Relaxed structures: Sc4GeTe3

In Sc4GeTe3, every Ge atom was replaced by Si, Ti, Sn or Pb. Each began in the structure of Sc4GeTe3, and the atoms and the lattice relaxed within its symmetry.

Sc4GeTe3 (Pm-3m), relaxed in PBEsol (VASP):
{"group": "Pm-3m", "cell": {"a": 5.722}, "sites": [["Ge", "1b", 0.5, 0.5, 0.5], ["Sc", "1a", 0, 0, 0], ["Sc", "3c", 0, 0.5, 0.5], ["Te", "3d", 0, 0, 0.5]]}

Sc4GeTe3 (Pm-3m), relaxed in GAM (VASP):
{"group": "Pm-3m", "cell": {"a": 5.849}, "sites": [["Ge", "1b", 0.5, 0.5, 0.5], ["Sc", "1a", 0, 0, 0], ["Sc", "3c", 0, 0.5, 0.5], ["Te", "3d", 0, 0, 0.5]]}

Sc4SiTe3 (Pm-3m), relaxed in GAM (VASP):
{"group": "Pm-3m", "cell": {"a": 5.8}, "sites": [["Sc", "1a", 0, 0, 0], ["Sc", "3c", 0, 0.5, 0.5], ["Si", "1b", 0.5, 0.5, 0.5], ["Te", "3d", 0, 0, 0.5]]}

Sc4SiTe3 (Pm-3m), relaxed in r2SCAN (VASP):
{"group": "Pm-3m", "cell": {"a": 5.792}, "sites": [["Sc", "1a", 0, 0, 0], ["Sc", "3c", 0, 0.5, 0.5], ["Si", "1b", 0.5, 0.5, 0.5], ["Te", "3d", 0, 0, 0.5]]}

Sc4TiTe3 (Pm-3m), spin-polarized, unstable to distortion according to a learned potential, relaxed in GAM (VASP) (doubtful):
{"group": "Pm-3m", "cell": {"a": 5.941}, "sites": [["Sc", "1a", 0, 0, 0], ["Sc", "3c", 0, 0.5, 0.5], ["Te", "3d", 0, 0, 0.5], ["Ti", "1b", 0.5, 0.5, 0.5]]}

Sc4SnTe3 (Pm-3m), relaxed in GAM (VASP):
{"group": "Pm-3m", "cell": {"a": 5.938}, "sites": [["Sc", "1a", 0, 0, 0], ["Sc", "3c", 0, 0.5, 0.5], ["Sn", "1b", 0.5, 0.5, 0.5], ["Te", "3d", 0, 0, 0.5]]}

Sc4SnTe3 (Pm-3m), relaxed in r2SCAN (VASP):
{"group": "Pm-3m", "cell": {"a": 5.89}, "sites": [["Sc", "1a", 0, 0, 0], ["Sc", "3c", 0, 0.5, 0.5], ["Sn", "1b", 0.5, 0.5, 0.5], ["Te", "3d", 0, 0, 0.5]]}

Sc4PbTe3 (Pm-3m), relaxed in LDA (GPAW):
{"group": "Pm-3m", "cell": {"a": 5.758}, "sites": [["Pb", "1b", 0.5, 0.5, 0.5], ["Sc", "1a", 0, 0, 0], ["Sc", "3c", 0, 0.5, 0.5], ["Te", "3d", 0, 0, 0.5]]}

Sc4PbTe3 (Pm-3m), relaxed in GAM (VASP):
{"group": "Pm-3m", "cell": {"a": 5.976}, "sites": [["Pb", "1b", 0.5, 0.5, 0.5], ["Sc", "1a", 0, 0, 0], ["Sc", "3c", 0, 0.5, 0.5], ["Te", "3d", 0, 0, 0.5]]}

Sc4PbTe3 (Pm-3m), relaxed in r2SCAN (VASP):
{"group": "Pm-3m", "cell": {"a": 5.91}, "sites": [["Pb", "1b", 0.5, 0.5, 0.5], ["Sc", "1a", 0, 0, 0], ["Sc", "3c", 0, 0.5, 0.5], ["Te", "3d", 0, 0, 0.5]]}

Sc4SnTe3 (Pm-3m), held on the lattice of Sc4GeTe3, relaxed in PBEsol (VASP):
{"group": "Pm-3m", "cell": {"a": 5.722}, "sites": [["Sc", "1a", 0, 0, 0], ["Sc", "3c", 0, 0.5, 0.5], ["Sn", "1b", 0.5, 0.5, 0.5], ["Te", "3d", 0, 0, 0.5]]}

Sc4SnTe3 (Pm-3m), held on the lattice of Sc4GeTe3, relaxed in GAM (VASP):
{"group": "Pm-3m", "cell": {"a": 5.849}, "sites": [["Sc", "1a", 0, 0, 0], ["Sc", "3c", 0, 0.5, 0.5], ["Sn", "1b", 0.5, 0.5, 0.5], ["Te", "3d", 0, 0, 0.5]]}

Sc4SnTe3 (Pm-3m), held on the lattice of Sc4GeTe3, relaxed in r2SCAN (VASP):
{"group": "Pm-3m", "cell": {"a": 5.801}, "sites": [["Sc", "1a", 0, 0, 0], ["Sc", "3c", 0, 0.5, 0.5], ["Sn", "1b", 0.5, 0.5, 0.5], ["Te", "3d", 0, 0, 0.5]]}
